Relaxed structures from a DFT study of interstitial As in Si (Fd-3m)

They can include metastable forms and reference structures, such as a clean host or a free molecule. Learned potentials proposed many of the starting structures, and made any amorphous part.

A periodic cell (AsSi128, net moment 1 μB), relaxed in r2SCAN with forces of up to 0.19 eV/Å left:
129
Lattice="10.8887 -10.8887 0 10.8887 0 10.8887 0 -10.8887 10.8887" pbc="T T T"
Si 7.404 -6.043 2.073
Si 4.785 -3.427 2.054
Si 2.14 -0.781 2.191
Si 10.005 -8.642 2.27
Si 11.55 -12.958 3.447
Si 6.108 -7.474 3.415
Si 3.401 -4.765 3.407
Si 8.81 -10.231 3.463
Si 10.209 -11.573 4.794
Si 7.468 -8.836 4.782
Si 12.935 -8.848 4.794
Si 4.751 -6.121 4.776
Si 10.197 -6.108 4.781
Si 2.044 -3.414 4.783
Si 7.48 -3.391 4.775
Si 4.775 -0.684 4.784
Si 11.566 -15.654 6.126
Si 8.842 -12.934 6.142
Si 14.292 -12.932 6.136
Si 6.131 -10.215 6.112
Si 11.567 -10.206 6.145
Si 3.399 -7.486 6.123
Si 8.843 -7.482 6.135
Si 6.122 -4.763 6.128
Si 4.792 -8.845 7.446
Si 10.201 -3.438 7.441
Si 10.21 -14.295 7.491
Si 7.479 -11.568 7.49
Si 12.933 -11.571 7.497
Si 15.658 -8.85 7.491
Si 10.203 -8.842 7.497
Si 2.043 -6.115 7.472
Si 7.479 -6.122 7.494
Si 12.929 -6.119 7.489
Si 4.766 -3.405 7.495
Si 7.479 -0.682 7.476
Si 11.563 -18.349 8.831
Si 14.287 -15.655 8.847
Si 6.122 -12.929 8.849
Si 17.016 -12.927 8.847
Si 3.456 -10.226 8.79
Si 8.843 -10.21 8.85
Si 6.121 -7.494 8.842
Si 11.572 -7.483 8.85
Si 8.852 -4.766 8.841
Si 8.845 -15.646 8.851
Si 11.566 -12.93 8.852
Si 14.292 -10.205 8.853
Si 2.129 -8.826 10.115
Si 10.196 -0.779 10.111
Si 10.189 -17.007 10.225
Si 7.481 -14.287 10.207
Si 12.928 -14.294 10.21
Si 4.762 -11.579 10.218
Si 10.204 -11.57 10.213
Si 15.656 -11.567 10.21
Si 7.481 -8.849 10.208
Si 12.931 -8.843 10.213
Si 18.37 -8.829 10.227
Si 4.751 -6.14 10.205
Si 10.209 -6.123 10.209
Si 15.649 -6.122 10.207
Si 7.501 -3.393 10.204
Si 12.939 -3.403 10.217
Si 1.488 -11.021 11.004
As 10.683 -20.203 11.074
Si 14.287 -18.394 11.594
Si 8.735 -18.262 11.621
Si 17.016 -15.656 11.558
Si 6.1 -15.628 11.557
Si 11.557 -15.647 11.571
Si 3.44 -12.969 11.603
Si 8.842 -12.932 11.571
Si 14.292 -12.93 11.567
Si 19.756 -12.928 11.592
Si 6.127 -10.216 11.568
Si 11.569 -10.208 11.568
Si 17.007 -10.196 11.572
Si 8.845 -7.486 11.566
Si 14.293 -7.482 11.571
Si 11.577 -4.769 11.568
Si 12.92 -17.012 12.928
Si 10.202 -14.288 12.937
Si 15.657 -14.294 12.921
Si 7.486 -11.57 12.935
Si 12.93 -11.569 12.929
Si 18.376 -11.559 12.926
Si 4.775 -8.857 12.939
Si 10.207 -8.847 12.928
Si 15.649 -8.841 12.938
Si 7.485 -6.125 12.928
Si 12.931 -6.127 12.936
Si 10.219 -3.415 12.939
Si 14.318 -21.079 14.335
Si 17.016 -18.372 14.296
Si 14.297 -15.657 14.284
Si 19.733 -15.655 14.296
Si 8.835 -15.635 14.303
Si 6.124 -12.93 14.294
Si 11.57 -12.93 14.291
Si 17.02 -12.934 14.284
Si 8.846 -10.206 14.29
Si 14.29 -10.21 14.291
Si 11.566 -7.486 14.291
Si 11.593 -18.336 14.352
Si 12.934 -14.296 15.642
Si 10.206 -11.569 15.649
Si 15.658 -11.574 15.642
Si 12.93 -8.847 15.65
Si 15.652 -17.015 15.657
Si 18.376 -14.29 15.657
Si 7.488 -8.846 15.656
Si 10.207 -6.127 15.655
Si 17.017 -21.096 17.016
Si 14.297 -18.37 17.031
Si 19.737 -18.376 17.019
Si 11.575 -15.661 16.999
Si 17.014 -15.653 17.017
Si 8.846 -12.927 17.01
Si 14.297 -12.936 17.001
Si 11.57 -10.21 17.004
Si 18.375 -17.013 18.38
Si 15.652 -14.291 18.375
Si 12.935 -11.577 18.353
Si 10.212 -8.851 18.37
Si 19.716 -21.093 19.725
Si 17.01 -18.373 19.739
Si 14.291 -15.65 19.737
Si 11.583 -12.996 19.669

A periodic cell (AsSi54, charge +1), relaxed in r2SCAN:
55
Lattice="8.1665 -8.1665 0 8.1665 0 8.1665 0 -8.1665 8.1665" pbc="T T T"
Si 4.741 -3.314 2.111
Si 2.133 -0.708 2.112
Si 7.462 -6.152 2.204
Si 8.848 -10.202 3.407
Si 6.065 -7.553 3.441
Si 3.412 -4.768 3.406
Si 2.116 -3.331 4.736
Si 7.496 -8.85 4.772
Si 4.766 -6.119 4.771
Si 10.217 -6.129 4.781
Si 7.487 -3.401 4.78
Si 4.825 -0.625 4.804
Si 8.881 -12.897 5.97
Si 6.047 -10.18 6.069
Si 11.614 -10.168 6.146
Si 3.437 -7.572 6.068
Si 8.848 -7.485 6.134
Si 6.13 -4.769 6.134
Si 7.454 -11.415 7.47
Si 4.771 -8.847 7.489
Si 10.217 -8.834 7.482
Si 2.205 -6.165 7.469
Si 7.494 -6.122 7.485
Si 12.897 -6.12 7.487
Si 4.782 -3.399 7.482
Si 10.211 -3.405 7.5
Si 7.494 -0.723 7.484
As 8.171 -13.619 8.166
Si 6.134 -7.482 8.844
Si 8.892 -15.811 8.877
Si 5.975 -12.886 8.879
Si 11.617 -12.932 8.857
Si 3.408 -10.206 8.855
Si 8.852 -10.167 8.86
Si 14.293 -10.218 8.862
Si 11.564 -7.488 8.861
Si 8.851 -4.765 8.858
Si 10.166 -11.618 10.166
Si 12.899 -8.883 10.199
Si 7.492 -8.826 10.204
Si 4.791 -6.123 10.204
Si 10.214 -6.118 10.209
Si 7.498 -3.401 10.209
Si 11.522 -10.259 11.541
Si 11.618 -15.624 11.608
Si 8.858 -12.924 11.627
Si 14.296 -12.923 11.562
Si 6.158 -10.164 11.609
Si 8.858 -7.488 11.561
Si 12.895 -11.595 12.903
Si 10.187 -8.888 12.903
Si 7.488 -6.129 12.882
Si 14.349 -15.601 14.346
Si 11.555 -12.929 14.306
Si 8.852 -10.23 14.305

A periodic cell (AsSi54, charge +1), relaxed in r2SCAN with forces of up to 0.15 eV/Å left:
55
Lattice="8.1665 -8.1665 0 8.1665 0 8.1665 0 -8.1665 8.1665" pbc="T T T"
Si 7.498 -6.15 2.033
Si 4.777 -3.429 2.054
Si 2.062 -0.785 2.092
Si 8.84 -10.287 3.436
Si 6.147 -7.521 3.398
Si 3.415 -4.792 3.409
Si 4.786 -6.157 4.739
Si 7.522 -3.439 4.735
Si 7.491 -8.891 4.761
Si 10.247 -6.167 4.751
Si 2.077 -3.432 4.778
Si 4.831 -0.782 4.875
Si 6.094 -10.253 6.089
Si 3.442 -7.527 6.09
Si 8.868 -7.522 6.105
Si 6.178 -4.83 6.087
Si 8.831 -12.874 6.158
Si 11.585 -10.241 6.159
Si 1.992 -6.229 7.384
Si 4.904 -3.377 7.389
Si 7.449 -11.542 7.509
Si 4.743 -8.912 7.465
Si 10.218 -8.857 7.489
Si 7.519 -6.162 7.466
Si 12.95 -6.147 7.492
Si 10.215 -3.445 7.475
Si 7.521 -0.732 7.48
Si 11.198 -12.302 8.413
Si 8.723 -10.073 8.848
Si 6.158 -7.573 8.77
Si 11.578 -7.499 8.849
Si 8.859 -4.803 8.843
Si 8.857 -15.739 8.899
Si 6.13 -12.952 8.862
Si 3.405 -10.267 8.857
Si 14.323 -10.223 8.884
As 10.979 -14.122 9.734
Si 10.027 -11.369 10.194
Si 12.939 -8.858 10.197
Si 10.22 -6.145 10.208
Si 7.493 -3.462 10.204
Si 7.433 -8.795 10.253
Si 4.982 -6.49 10.381
Si 8.894 -12.962 11.534
Si 11.571 -10.21 11.55
Si 14.292 -12.976 11.567
Si 6.138 -10.245 11.593
Si 8.853 -7.474 11.59
Si 11.617 -15.853 11.725
Si 12.9 -11.622 12.89
Si 10.201 -8.87 12.918
Si 7.504 -6.13 12.965
Si 14.329 -15.675 14.333
Si 11.581 -12.973 14.297
Si 8.863 -10.253 14.284

A periodic cell (AsSi54, charge +1), relaxed in r2SCAN with forces of up to 0.10 eV/Å left:
55
Lattice="8.1665 -8.1665 0 8.1665 0 8.1665 0 -8.1665 8.1665" pbc="T T T"
Si 7.441 -6.172 2.016
Si 4.752 -3.416 2.047
Si 2.058 -0.687 2.056
Si 3.404 -4.741 3.45
Si 8.873 -10.181 3.45
Si 6.149 -7.45 3.51
Si 7.451 -3.465 4.741
Si 7.48 -8.861 4.808
Si 4.735 -6.136 4.795
Si 10.172 -6.15 4.764
Si 2.069 -3.366 4.808
Si 4.768 -0.688 4.754
Si 8.857 -12.919 6.139
Si 6.106 -10.223 6.148
Si 3.385 -7.514 6.143
Si 6.12 -4.83 6.125
Si 11.606 -10.183 6.178
Si 8.832 -7.5 6.156
Si 12.881 -6.05 7.45
Si 4.74 -3.517 7.441
Si 7.632 -0.679 7.42
Si 7.466 -11.591 7.489
Si 4.748 -8.865 7.499
Si 10.164 -8.868 7.501
Si 7.472 -6.152 7.511
Si 2.03 -6.14 7.483
Si 10.192 -3.417 7.506
As 13.561 -8.396 8.307
Si 14.435 -10.51 8.708
Si 11.398 -7.41 8.846
Si 8.874 -15.67 8.874
Si 11.553 -12.972 8.866
Si 6.094 -12.939 8.854
Si 3.392 -10.225 8.864
Si 8.815 -10.232 8.86
Si 6.11 -7.511 8.868
Si 8.83 -4.782 8.87
Si 10.169 -11.612 10.188
Si 7.468 -8.87 10.219
Si 4.757 -6.146 10.218
Si 10.153 -6.065 10.29
Si 7.561 -3.444 10.294
Si 12.827 -8.743 10.479
Si 11.564 -15.658 11.593
Si 8.809 -12.986 11.552
Si 14.263 -12.935 11.577
Si 11.504 -10.29 11.6
Si 6.111 -10.233 11.579
Si 8.827 -7.513 11.582
Si 12.922 -11.579 12.945
Si 10.189 -8.864 12.94
Si 7.515 -6.086 12.902
Si 14.305 -15.608 14.208
Si 8.862 -10.313 14.245
Si 11.496 -12.903 14.267

A periodic cell (AsSi54, net moment 1 μB), relaxed in r2SCAN with forces of up to 0.22 eV/Å left:
55
Lattice="8.1665 -8.1665 0 8.1665 0 8.1665 0 -8.1665 8.1665" pbc="T T T"
Si 7.488 -6.181 2.027
Si 4.782 -3.45 2.04
Si 2.083 -0.727 1.993
Si 8.957 -10.28 3.311
Si 6.153 -7.535 3.418
Si 3.391 -4.776 3.399
Si 7.658 -8.928 4.623
Si 4.746 -6.155 4.737
Si 10.206 -6.173 4.744
Si 7.47 -3.458 4.753
Si 2.053 -3.433 4.763
Si 4.762 -0.712 4.766
Si 6.457 -10.587 5.829
Si 8.82 -12.92 6.14
Si 11.575 -10.242 6.134
As 5.51 -8.545 6.128
Si 8.862 -7.552 6.115
Si 3.255 -7.395 6.112
Si 6.098 -4.809 6.123
Si 10.224 -8.877 7.491
Si 7.455 -6.201 7.453
Si 12.928 -6.164 7.486
Si 1.971 -6.077 7.512
Si 10.182 -3.467 7.45
Si 4.764 -3.436 7.49
Si 7.483 -0.722 7.484
Si 7.523 -11.622 7.557
Si 4.278 -8.434 8.034
Si 8.852 -15.699 8.842
Si 8.824 -4.835 8.827
Si 6.122 -12.984 8.857
Si 11.563 -12.937 8.872
Si 3.368 -10.344 8.862
Si 8.856 -10.208 8.875
Si 14.297 -10.249 8.857
Si 11.577 -7.517 8.87
Si 6.134 -7.406 8.985
Si 10.214 -11.574 10.231
Si 7.472 -8.872 10.231
Si 12.95 -8.877 10.216
Si 10.201 -6.153 10.209
Si 7.501 -3.453 10.19
Si 4.769 -6.084 10.27
Si 11.578 -15.691 11.562
Si 8.842 -12.972 11.56
Si 14.3 -12.958 11.582
Si 6.117 -10.246 11.579
Si 11.587 -10.218 11.598
Si 8.841 -7.506 11.589
Si 12.918 -11.659 12.885
Si 10.189 -8.883 12.942
Si 7.481 -6.144 12.949
Si 14.292 -15.689 14.301
Si 11.569 -12.982 14.288
Si 8.825 -10.255 14.284

A periodic cell (AsSi54, charge +1), relaxed in HSE06:
55
Lattice="8.1665 -8.1665 0 8.1665 0 8.1665 0 -8.1665 8.1665" pbc="T T T"
Si 4.783 -3.444 2.097
Si 2.171 -0.745 2.16
Si 7.357 -5.987 2.264
Si 8.814 -10.19 3.404
Si 3.382 -4.781 3.436
Si 6.067 -7.52 3.483
Si 2.039 -3.363 4.734
Si 4.753 -0.682 4.741
Si 7.482 -8.844 4.794
Si 4.706 -6.138 4.828
Si 10.219 -6.123 4.807
Si 7.477 -3.411 4.764
Si 8.828 -12.864 6.071
Si 11.557 -10.187 6.125
Si 6.116 -4.771 6.144
Si 6.127 -10.213 6.162
Si 3.366 -7.565 6.19
Si 8.841 -7.481 6.152
Si 2.119 -5.952 7.432
Si 7.38 -0.778 7.381
Si 7.482 -11.571 7.509
Si 4.771 -8.887 7.542
Si 10.205 -8.842 7.495
Si 7.48 -6.12 7.499
Si 12.939 -6.131 7.516
Si 4.762 -3.379 7.469
Si 10.226 -3.409 7.522
Si 1.639 -8.405 8.144
As 8.082 -14.868 8.32
Si 6.099 -12.907 8.886
Si 11.596 -12.879 8.927
Si 3.46 -10.287 8.924
Si 8.838 -10.197 8.858
Si 14.276 -10.206 8.907
Si 6.128 -7.489 8.865
Si 11.556 -7.48 8.863
Si 8.847 -4.769 8.864
Si 10.198 -11.53 10.233
Si 7.481 -8.85 10.217
Si 12.903 -8.834 10.228
Si 4.793 -6.113 10.223
Si 10.201 -6.126 10.221
Si 7.489 -3.411 10.217
Si 11.598 -15.6 11.605
Si 8.899 -12.899 11.632
Si 14.296 -12.917 11.603
Si 6.13 -10.209 11.583
Si 11.572 -10.207 11.611
Si 8.838 -7.49 11.571
Si 10.176 -8.859 12.925
Si 7.489 -6.133 12.927
Si 12.931 -11.57 12.965
Si 14.242 -15.646 14.256
Si 11.583 -12.934 14.339
Si 8.861 -10.26 14.288

A periodic cell (AsSi54, net moment 1 μB), relaxed in HSE06:
55
Lattice="8.1665 -8.1665 0 8.1665 0 8.1665 0 -8.1665 8.1665" pbc="T T T"
Si 4.728 -3.366 2.056
Si 2.102 -0.734 2.22
Si 7.327 -5.948 2.27
Si 3.399 -4.763 3.411
Si 8.816 -10.236 3.458
Si 6.105 -7.53 3.453
Si 7.482 -3.423 4.736
Si 7.482 -8.856 4.809
Si 4.763 -6.129 4.751
Si 10.225 -6.121 4.814
Si 2.043 -3.41 4.77
Si 4.781 -0.682 4.77
Si 8.856 -12.918 6.127
Si 11.572 -10.207 6.129
Si 3.43 -7.495 6.097
Si 6.127 -4.774 6.123
Si 6.115 -10.209 6.175
Si 8.85 -7.487 6.157
Si 2.124 -6.093 7.441
Si 7.469 -0.785 7.417
Si 7.481 -11.578 7.507
Si 10.219 -8.852 7.497
Si 4.743 -8.846 7.507
Si 7.482 -6.121 7.496
Si 12.951 -6.122 7.512
Si 4.77 -3.406 7.477
Si 10.205 -3.386 7.503
As 7.946 -14.76 8.343
Si 1.518 -8.331 8.282
Si 6.059 -12.859 8.894
Si 11.584 -12.935 8.891
Si 3.385 -10.196 8.886
Si 8.842 -10.208 8.858
Si 14.301 -10.22 8.886
Si 6.125 -7.493 8.859
Si 11.572 -7.479 8.86
Si 8.854 -4.766 8.859
Si 10.213 -11.559 10.21
Si 7.487 -8.848 10.214
Si 12.929 -8.847 10.21
Si 4.784 -6.13 10.229
Si 10.209 -6.127 10.217
Si 7.492 -3.421 10.226
Si 11.603 -15.621 11.631
Si 8.903 -12.908 11.622
Si 14.297 -12.933 11.607
Si 6.125 -10.209 11.574
Si 11.58 -10.215 11.591
Si 8.849 -7.491 11.575
Si 10.205 -8.856 12.924
Si 7.497 -6.135 12.94
Si 12.933 -11.572 12.963
Si 8.844 -10.268 14.245
Si 14.291 -15.666 14.3
Si 11.577 -12.924 14.347

A periodic cell (AsSi54, charge -1), relaxed in HSE06:
55
Lattice="8.1665 -8.1665 0 8.1665 0 8.1665 0 -8.1665 8.1665" pbc="T T T"
Si 4.681 -3.314 2.035
Si 2.077 -0.723 2.232
Si 7.281 -5.916 2.281
Si 3.406 -4.755 3.401
Si 8.826 -10.25 3.482
Si 6.119 -7.527 3.452
Si 4.792 -6.12 4.723
Si 7.486 -3.433 4.72
Si 7.48 -8.86 4.815
Si 10.223 -6.113 4.815
Si 2.036 -3.444 4.793
Si 4.803 -0.678 4.785
Si 3.479 -7.474 6.048
Si 11.578 -10.216 6.124
Si 6.138 -4.775 6.118
Si 8.867 -12.973 6.173
Si 6.119 -10.217 6.176
Si 8.86 -7.495 6.157
Si 2.147 -6.176 7.429
Si 7.524 -0.789 7.424
Si 7.48 -11.6 7.516
Si 10.228 -8.861 7.503
Si 4.749 -8.833 7.482
Si 7.491 -6.125 7.497
Si 12.969 -6.117 7.519
Si 4.776 -3.416 7.481
Si 10.195 -3.383 7.482
As 7.813 -14.679 8.382
Si 1.394 -8.204 8.381
Si 11.58 -12.967 8.863
Si 6.02 -12.82 8.908
Si 8.847 -10.224 8.857
Si 14.323 -10.222 8.864
Si 3.336 -10.14 8.853
Si 6.128 -7.497 8.858
Si 11.59 -7.482 8.859
Si 8.86 -4.764 8.859
Si 10.219 -11.588 10.196
Si 7.496 -8.853 10.212
Si 12.956 -8.851 10.2
Si 4.78 -6.137 10.23
Si 10.217 -6.131 10.213
Si 7.496 -3.419 10.229
Si 11.604 -15.631 11.646
Si 8.893 -12.918 11.613
Si 14.305 -12.945 11.608
Si 6.121 -10.211 11.567
Si 11.589 -10.223 11.568
Si 8.862 -7.499 11.577
Si 10.228 -8.864 12.923
Si 7.507 -6.144 12.942
Si 12.936 -11.576 12.955
Si 8.835 -10.283 14.216
Si 14.328 -15.671 14.332
Si 11.578 -12.925 14.348

A periodic cell (AsSi54, charge -3), relaxed in HSE06:
55
Lattice="8.1665 -8.1665 0 8.1665 0 8.1665 0 -8.1665 8.1665" pbc="T T T"
Si 7.484 -6.119 2.028
Si 4.763 -3.404 2.038
Si 2.041 -0.682 2.035
Si 8.851 -10.215 3.416
Si 6.126 -7.482 3.412
Si 3.402 -4.767 3.407
Si 10.256 -6.074 4.714
Si 7.511 -8.825 4.76
Si 4.753 -6.134 4.757
Si 2.035 -3.42 4.761
Si 7.482 -3.403 4.756
Si 4.76 -0.69 4.759
Si 6.156 -10.161 6.146
Si 11.562 -10.217 6.126
Si 8.892 -7.439 6.087
Si 6.12 -4.77 6.122
Si 8.845 -12.932 6.156
Si 3.409 -7.481 6.163
Si 7.478 -11.574 7.438
Si 4.757 -8.85 7.459
Si 10.204 -8.834 7.464
Si 2.003 -6.169 7.459
Si 7.503 -6.131 7.462
Si 12.936 -6.119 7.486
Si 4.745 -3.418 7.463
Si 10.212 -3.4 7.495
Si 7.436 -0.732 7.528
Si 11.525 -12.972 8.722
Si 8.82 -15.676 8.849
Si 6.131 -12.917 8.849
Si 8.765 -10.16 8.804
Si 6.18 -7.564 8.811
Si 14.238 -10.262 8.902
Si 3.411 -10.202 8.858
Si 11.575 -7.482 8.851
Si 8.85 -4.768 8.86
Si 10.073 -11.508 10.142
Si 4.805 -6.262 10.13
Si 7.491 -8.854 10.227
Si 12.909 -8.824 10.22
Si 10.216 -6.124 10.211
Si 7.505 -3.436 10.228
As 12.254 -12.231 10.894
Si 8.854 -7.499 11.549
Si 11.592 -15.671 11.561
Si 8.826 -12.901 11.553
Si 6.117 -10.216 11.567
Si 11.515 -10.048 11.647
Si 14.431 -12.988 11.657
Si 10.154 -8.771 12.983
Si 7.57 -6.194 12.965
Si 12.98 -11.547 13.061
Si 14.293 -15.672 14.315
Si 11.583 -12.92 14.32
Si 8.828 -10.207 14.324

A periodic cell (AsSi54, charge -2, net moment 1 μB), relaxed in HSE06:
55
Lattice="8.1665 -8.1665 0 8.1665 0 8.1665 0 -8.1665 8.1665" pbc="T T T"
Si 7.484 -6.122 2.031
Si 4.763 -3.406 2.033
Si 2.04 -0.683 2.035
Si 8.851 -10.211 3.414
Si 6.128 -7.482 3.411
Si 3.402 -4.765 3.412
Si 10.26 -6.071 4.712
Si 7.51 -8.824 4.758
Si 4.754 -6.136 4.757
Si 2.033 -3.416 4.759
Si 7.475 -3.407 4.761
Si 4.757 -0.695 4.766
Si 8.839 -12.928 6.144
Si 11.559 -10.221 6.127
Si 3.407 -7.495 6.142
Si 8.895 -7.436 6.086
Si 6.113 -4.772 6.124
Si 6.165 -10.155 6.166
Si 1.996 -6.176 7.438
Si 7.486 -11.577 7.456
Si 4.755 -8.839 7.471
Si 10.21 -8.826 7.461
Si 7.509 -6.122 7.46
Si 12.939 -6.117 7.485
Si 4.738 -3.425 7.466
Si 10.218 -3.398 7.491
Si 7.434 -0.735 7.53
Si 11.508 -12.979 8.735
Si 8.823 -15.677 8.85
Si 8.775 -10.146 8.803
Si 6.188 -7.545 8.81
Si 11.576 -7.475 8.845
Si 6.133 -12.92 8.852
Si 14.236 -10.266 8.905
Si 3.41 -10.199 8.857
Si 8.856 -4.763 8.854
Si 10.066 -11.526 10.133
Si 4.798 -6.268 10.143
Si 7.482 -8.851 10.219
Si 12.912 -8.817 10.214
Si 10.216 -6.122 10.208
Si 7.51 -3.43 10.226
As 12.26 -12.232 10.895
Si 11.588 -15.679 11.567
Si 8.823 -12.906 11.557
Si 6.116 -10.217 11.571
Si 11.526 -10.045 11.64
Si 8.854 -7.496 11.556
Si 14.444 -12.975 11.663
Si 12.993 -11.536 13.049
Si 10.139 -8.791 12.978
Si 7.559 -6.206 12.972
Si 14.288 -15.68 14.32
Si 11.591 -12.914 14.317
Si 8.82 -10.216 14.326

A periodic cell (AsSi54, charge +1), relaxed in DD-RSH-CAM:
55
Lattice="8.1665 -8.1665 0 8.1665 0 8.1665 0 -8.1665 8.1665" pbc="T T T"
Si 4.784 -3.444 2.096
Si 2.167 -0.741 2.16
Si 7.358 -5.988 2.269
Si 8.812 -10.189 3.404
Si 3.381 -4.78 3.436
Si 6.065 -7.522 3.485
Si 2.038 -3.363 4.733
Si 4.754 -0.682 4.74
Si 7.482 -8.844 4.795
Si 4.704 -6.137 4.828
Si 10.219 -6.123 4.809
Si 7.477 -3.409 4.764
Si 8.829 -12.865 6.072
Si 11.557 -10.187 6.123
Si 6.116 -4.771 6.143
Si 6.127 -10.213 6.163
Si 3.366 -7.567 6.189
Si 8.841 -7.481 6.152
Si 2.121 -5.953 7.433
Si 7.38 -0.778 7.383
Si 7.482 -11.572 7.508
Si 4.771 -8.888 7.543
Si 10.205 -8.843 7.494
Si 7.479 -6.12 7.499
Si 12.94 -6.132 7.515
Si 4.762 -3.379 7.467
Si 10.226 -3.409 7.523
Si 1.642 -8.408 8.137
As 8.079 -14.865 8.318
Si 6.101 -12.909 8.886
Si 11.597 -12.879 8.928
Si 3.459 -10.286 8.926
Si 8.838 -10.197 8.857
Si 14.275 -10.207 8.909
Si 6.129 -7.489 8.865
Si 11.555 -7.479 8.863
Si 8.847 -4.77 8.864
Si 10.198 -11.529 10.232
Si 7.48 -8.85 10.217
Si 12.902 -8.834 10.228
Si 4.793 -6.113 10.223
Si 10.201 -6.126 10.221
Si 7.489 -3.412 10.217
Si 11.598 -15.598 11.605
Si 8.901 -12.898 11.634
Si 14.296 -12.917 11.604
Si 6.13 -10.209 11.582
Si 11.573 -10.207 11.612
Si 8.838 -7.489 11.57
Si 10.176 -8.859 12.923
Si 7.489 -6.133 12.927
Si 12.931 -11.57 12.966
Si 14.243 -15.647 14.257
Si 11.583 -12.935 14.34
Si 8.863 -10.26 14.288

A periodic cell (AsSi54, net moment 1 μB), relaxed in DD-RSH-CAM:
55
Lattice="8.1665 -8.1665 0 8.1665 0 8.1665 0 -8.1665 8.1665" pbc="T T T"
Si 4.728 -3.366 2.055
Si 2.099 -0.731 2.22
Si 7.329 -5.95 2.272
Si 3.4 -4.764 3.411
Si 8.814 -10.235 3.458
Si 6.104 -7.532 3.455
Si 7.483 -3.422 4.736
Si 7.483 -8.856 4.81
Si 4.761 -6.129 4.752
Si 10.226 -6.121 4.816
Si 2.043 -3.411 4.769
Si 4.782 -0.682 4.769
Si 8.855 -12.918 6.126
Si 11.572 -10.207 6.127
Si 3.429 -7.497 6.099
Si 6.127 -4.774 6.123
Si 6.115 -10.209 6.175
Si 8.85 -7.487 6.157
Si 2.124 -6.091 7.442
Si 7.467 -0.785 7.419
Si 7.482 -11.578 7.506
Si 10.219 -8.853 7.497
Si 4.744 -8.847 7.508
Si 7.482 -6.121 7.496
Si 12.952 -6.123 7.511
Si 4.769 -3.405 7.476
Si 10.206 -3.386 7.503
As 7.944 -14.758 8.337
Si 1.523 -8.336 8.275
Si 6.061 -12.861 8.894
Si 11.585 -12.934 8.893
Si 3.384 -10.195 8.887
Si 8.842 -10.207 8.857
Si 14.299 -10.22 8.888
Si 6.125 -7.493 8.859
Si 11.572 -7.479 8.86
Si 8.854 -4.766 8.859
Si 10.213 -11.558 10.21
Si 7.487 -8.848 10.214
Si 12.927 -8.847 10.21
Si 4.785 -6.13 10.228
Si 10.209 -6.126 10.217
Si 7.492 -3.421 10.225
Si 11.603 -15.62 11.632
Si 8.905 -12.908 11.623
Si 14.296 -12.933 11.608
Si 6.125 -10.209 11.573
Si 11.581 -10.215 11.592
Si 8.849 -7.491 11.575
Si 10.204 -8.856 12.922
Si 7.497 -6.135 12.939
Si 12.933 -11.572 12.963
Si 8.845 -10.267 14.246
Si 14.291 -15.665 14.299
Si 11.577 -12.924 14.348

A periodic cell (AsSi54, charge -1), relaxed in DD-RSH-CAM:
55
Lattice="8.1665 -8.1665 0 8.1665 0 8.1665 0 -8.1665 8.1665" pbc="T T T"
Si 4.68 -3.313 2.035
Si 2.076 -0.722 2.235
Si 7.284 -5.918 2.282
Si 3.406 -4.755 3.401
Si 8.824 -10.251 3.484
Si 6.119 -7.53 3.452
Si 4.792 -6.12 4.723
Si 7.487 -3.433 4.721
Si 7.481 -8.86 4.817
Si 10.223 -6.113 4.817
Si 2.036 -3.445 4.792
Si 4.805 -0.678 4.784
Si 3.478 -7.476 6.05
Si 11.578 -10.217 6.123
Si 6.138 -4.775 6.119
Si 8.866 -12.972 6.172
Si 6.119 -10.218 6.176
Si 8.86 -7.495 6.158
Si 2.146 -6.173 7.429
Si 7.521 -0.789 7.424
Si 7.481 -11.6 7.516
Si 10.229 -8.862 7.502
Si 4.75 -8.834 7.481
Si 7.49 -6.125 7.496
Si 12.969 -6.117 7.518
Si 4.775 -3.415 7.481
Si 10.195 -3.384 7.482
As 7.812 -14.677 8.373
Si 1.398 -8.209 8.377
Si 11.58 -12.965 8.865
Si 6.021 -12.821 8.907
Si 8.846 -10.223 8.857
Si 14.321 -10.222 8.866
Si 3.334 -10.139 8.853
Si 6.128 -7.497 8.858
Si 11.589 -7.482 8.858
Si 8.86 -4.765 8.859
Si 10.219 -11.586 10.195
Si 7.495 -8.853 10.212
Si 12.954 -8.851 10.199
Si 4.78 -6.137 10.23
Si 10.217 -6.131 10.213
Si 7.496 -3.419 10.229
Si 11.605 -15.63 11.648
Si 8.895 -12.917 11.614
Si 14.305 -12.944 11.609
Si 6.122 -10.212 11.567
Si 11.589 -10.223 11.57
Si 8.862 -7.499 11.577
Si 10.228 -8.864 12.922
Si 7.507 -6.144 12.94
Si 12.936 -11.577 12.956
Si 8.837 -10.282 14.217
Si 14.328 -15.67 14.331
Si 11.578 -12.925 14.349

A periodic cell (AsSi54, charge -3), relaxed in DD-RSH-CAM:
55
Lattice="8.1665 -8.1665 0 8.1665 0 8.1665 0 -8.1665 8.1665" pbc="T T T"
Si 7.483 -6.12 2.027
Si 4.763 -3.405 2.037
Si 2.04 -0.682 2.034
Si 8.851 -10.214 3.418
Si 6.128 -7.482 3.414
Si 3.402 -4.766 3.407
Si 10.257 -6.074 4.714
Si 7.514 -8.822 4.759
Si 4.754 -6.133 4.755
Si 2.036 -3.42 4.759
Si 7.481 -3.403 4.756
Si 4.76 -0.69 4.759
Si 6.16 -10.157 6.147
Si 11.561 -10.217 6.125
Si 8.893 -7.437 6.087
Si 6.12 -4.77 6.121
Si 8.847 -12.931 6.156
Si 3.41 -7.48 6.162
Si 7.477 -11.575 7.439
Si 4.756 -8.851 7.46
Si 10.207 -8.832 7.462
Si 2 -6.172 7.459
Si 7.504 -6.129 7.459
Si 12.937 -6.119 7.486
Si 4.747 -3.416 7.46
Si 10.212 -3.4 7.496
Si 7.435 -0.733 7.527
Si 11.525 -12.972 8.719
Si 8.766 -10.157 8.802
Si 6.182 -7.563 8.809
Si 8.817 -15.679 8.851
Si 6.13 -12.917 8.851
Si 14.238 -10.263 8.903
Si 3.411 -10.202 8.86
Si 11.575 -7.481 8.851
Si 8.85 -4.768 8.861
Si 10.071 -11.509 10.143
Si 4.803 -6.264 10.131
Si 7.49 -8.855 10.228
Si 12.912 -8.822 10.217
Si 10.218 -6.122 10.21
Si 7.507 -3.432 10.226
As 12.254 -12.232 10.894
Si 8.854 -7.498 11.548
Si 11.589 -15.673 11.563
Si 8.824 -12.904 11.556
Si 6.116 -10.218 11.568
Si 11.517 -10.047 11.645
Si 14.433 -12.987 11.654
Si 10.151 -8.772 12.985
Si 7.569 -6.196 12.968
Si 12.981 -11.547 13.064
Si 14.291 -15.673 14.317
Si 11.581 -12.922 14.322
Si 8.826 -10.209 14.327
